Relaxed structures: BiRuO3

Biaxial strain was applied to BiRuO3 in the (0001) plane. Positive strain is tensile. The atoms and the rest of the lattice relaxed, so that the only stress is the imposed one.

BiRuO3 (R3c), -1.2% biaxial strain in the (0001) plane, relaxed in PBE (Quantum ESPRESSO):
{"group": "R3c", "cell": {"a": 5.725, "c": 13.007}, "sites": [["Bi", "6a", 0, 0, 0.4307], ["O", "18b", 0.0303, 0.4236, 0.9556], ["Ru", "6a", 0, 0, 0.1885]]}

BiRuO3 (R3c), -2.4% biaxial strain in the (0001) plane, relaxed in PBE (Quantum ESPRESSO):
{"group": "R3c", "cell": {"a": 5.655, "c": 13.497}, "sites": [["Bi", "6a", 0, 0, 0.2063], ["O", "18b", 0.0266, 0.4232, 0.2385], ["Ru", "6a", 0, 0, 0.4743]]}

BiRuO3 (R3c), -3.6% biaxial strain in the (0001) plane, relaxed in PBE (Quantum ESPRESSO):
{"group": "R3c", "cell": {"a": 5.586, "c": 14.025}, "sites": [["Bi", "6a", 0, 0, 0.1418], ["O", "18b", 0.0887, 0.3557, 0.9367], ["Ru", "6a", 0, 0, 0.3648]]}

BiRuO3 (R3c), -3.6% biaxial strain in the (0001) plane, other dimensions held, relaxed in PBE (Quantum ESPRESSO):
{"group": "R3c", "cell": {"a": 5.586, "c": 12.729}, "sites": [["Bi", "6a", 0, 0, 0.4373], ["O", "18b", 0.034, 0.426, 0.9544], ["Ru", "6a", 0, 0, 0.1854]]}
